Computed properties of Sc2Al2C2Si (R3m)

The starting structure is that of Al4C3 (R-3m), with 1/3 of the C replaced by Si and 1/2 of the Al replaced by Sc in one ordered arrangement.

The geometry is from PBEsol (420 eV cutoff) under symmetry constraints. Values from the machine-learned potential SevenNet-0 follow a separate relaxation.

Computing times, on virtual CPUs of a shared Intel Xeon (Granite Rapids) server
Method | k-points | One run
PBEsol | 12×12×12 | 2.1 min on 1 CPU
SevenNet-0 | n/a | under 1 s on 1 CPU
One run is the wall time to compute the 7-atom cell from scratch, at fixed geometry with those k-points, plus any analysis of its bands, orbitals and charges, which differs between methods.

A machine-learned potential finds that this structure, once disturbed, distorts and gains at least 355 meV per atom. The density of states is a broadened average over interpolated bands, and can be 20% or more from the value at the Fermi level itself. The formation energy's elemental references include diamond-cubic C.

Trigonal, R3m (No. 160, hexagonal axes), with a = 3.499 Å, c = 31.668 Å
C 3a (0, 0, 0.7749), 3a (0, 0, 0.0190)
Al 3a (0, 0, 0.3149), 3a (0, 0, 0.7089)
Si 3a (0, 0, 0.2386)
Sc 3a (0, 0, 0.1001), 3a (0, 0, 0.8435)

Method | Formation energy (eV/atom) | Volume per atom (Å³) | Bulk modulus (GPa) | Density of states at E_F (states/eV per atom)
PBEsol | 0.120 | 15.99 | n/a | 0.55
SevenNet-0 | −0.052 | 16.06 | 110 | n/a

It has no band gap in PBEsol. r2SCAN in a DFT program has no result, as its relaxation didn't settle in 14 steps.

At 0 K, SevenNet-0 finds it unstable, with imaginary vibration in a supercell of 28 atoms (down to 167i cm⁻¹). In PBEsol it is unstable against its elements.